Relaxed structures: YAl2Ge2

In YAl2Ge2, one Ge atom in 12 was replaced by Si, Ga or As. All runs used one cell of 30 atoms, in which the atoms and the lattice relaxed.

YAl2Ge2 (P-3m1), relaxed in PBEsol (VASP):
{"group": "P-3m1", "cell": {"a": 4.225, "c": 6.562}, "sites": [["Al", "2d", "1/3", "2/3", 0.3542], ["Ge", "2d", "1/3", "2/3", 0.7436], ["Y", "1a", 0, 0, 0]]}

YAl2Ge2 (P-3m1), relaxed in SCAN (VASP):
{"group": "P-3m1", "cell": {"a": 4.223, "c": 6.619}, "sites": [["Al", "2d", "1/3", "2/3", 0.3546], ["Ge", "2d", "1/3", "2/3", 0.7402], ["Y", "1a", 0, 0, 0]]}

Si substituting for Ge in YAl2Ge2 (P-3m1), 1 in 12, relaxed in PBEsol (VASP):
{"group": "P31m", "cell": {"a": 7.309, "c": 13.117}, "sites": [["Al", "1a", 0, 0, 0.1798], ["Al", "1a", 0, 0, 0.6764], ["Al", "2b", "1/3", "2/3", 0.1775], ["Al", "2b", "1/3", "2/3", 0.677], ["Al", "3c", 0, 0.6666, 0.8225], ["Al", "3c", 0, 0.6702, 0.3239], ["Ge", "1a", 0, 0, 0.8715], ["Ge", "2b", "1/3", "2/3", 0.3714], ["Ge", "2b", "1/3", "2/3", 0.8719], ["Ge", "3c", 0, 0.666, 0.6277], ["Ge", "3c", 0, 0.6672, 0.1285], ["Si", "1a", 0, 0, 0.3718], ["Y", "3c", 0, 0.3313, 0.4989], ["Y", "3c", 0, 0.3332, 0.0001]]}

Ga substituting for Ge in YAl2Ge2 (P-3m1), 1 in 12, relaxed in PBEsol (VASP):
{"group": "P31m", "cell": {"a": 7.3, "c": 13.196}, "sites": [["Al", "1a", 0, 0, 0.1818], ["Al", "1a", 0, 0, 0.6761], ["Al", "2b", "1/3", "2/3", 0.178], ["Al", "2b", "1/3", "2/3", 0.6782], ["Al", "3c", 0, 0.666, 0.8216], ["Al", "3c", 0, 0.672, 0.3232], ["Ga", "1a", 0, 0, 0.3766], ["Ge", "1a", 0, 0, 0.8705], ["Ge", "2b", "1/3", "2/3", 0.3718], ["Ge", "2b", "1/3", "2/3", 0.872], ["Ge", "3c", 0, 0.666, 0.6278], ["Ge", "3c", 0, 0.6666, 0.1269], ["Y", "3c", 0, 0.3323, 0.9994], ["Y", "3c", 0, 0.333, 0.4994]]}

As substituting for Ge in YAl2Ge2 (P-3m1), 1 in 12, relaxed in PBEsol (VASP):
{"group": "P31m", "cell": {"a": 7.368, "c": 12.986}, "sites": [["Al", "1a", 0, 0, 0.1714], ["Al", "1a", 0, 0, 0.6775], ["Al", "2b", "1/3", "2/3", 0.1762], ["Al", "2b", "1/3", "2/3", 0.6752], ["Al", "3c", 0, 0.6592, 0.3238], ["Al", "3c", 0, 0.6673, 0.8246], ["As", "1a", 0, 0, 0.3674], ["Ge", "1a", 0, 0, 0.8732], ["Ge", "2b", "1/3", "2/3", 0.3725], ["Ge", "2b", "1/3", "2/3", 0.8712], ["Ge", "3c", 0, 0.6674, 0.1295], ["Ge", "3c", 0, 0.6676, 0.6283], ["Y", "3c", 0, 0.3342, 0.4999], ["Y", "3c", 0, 0.3351, 0.0007]]}

As substituting for Ge in YAl2Ge2 (P-3m1), 1 in 12, relaxed in SCAN (VASP):
{"group": "P31m", "cell": {"a": 7.365, "c": 13.105}, "sites": [["Al", "1a", 0, 0, 0.1717], ["Al", "1a", 0, 0, 0.6781], ["Al", "2b", "1/3", "2/3", 0.1763], ["Al", "2b", "1/3", "2/3", 0.675], ["Al", "3c", 0, 0.6594, 0.3236], ["Al", "3c", 0, 0.6674, 0.8246], ["As", "1a", 0, 0, 0.3653], ["Ge", "1a", 0, 0, 0.8713], ["Ge", "2b", "1/3", "2/3", 0.3705], ["Ge", "2b", "1/3", "2/3", 0.8689], ["Ge", "3c", 0, 0.6675, 0.1316], ["Ge", "3c", 0, 0.6682, 0.6303], ["Y", "3c", 0, 0.3351, 0.0007], ["Y", "3c", 0, 0.3354, 0.5]]}
